Relaxed structures: GaAlAs2

In GaAlAs2, every As atom was replaced by P or Sb. Each began in the structure of GaAlAs2, and the atoms and the lattice relaxed within its symmetry.

GaAlP2 (R3m), held on the lattice of GaAlAs2, relaxed in PBEsol (VASP):
{"group": "R3m", "cell": {"a": 4.011, "c": 19.647}, "sites": [["Al", "3a", 0, 0, 0.4998], ["Ga", "3a", 0, 0, 0.0001], ["P", "3a", 0, 0, 0.1251], ["P", "3a", 0, 0, 0.625]]}
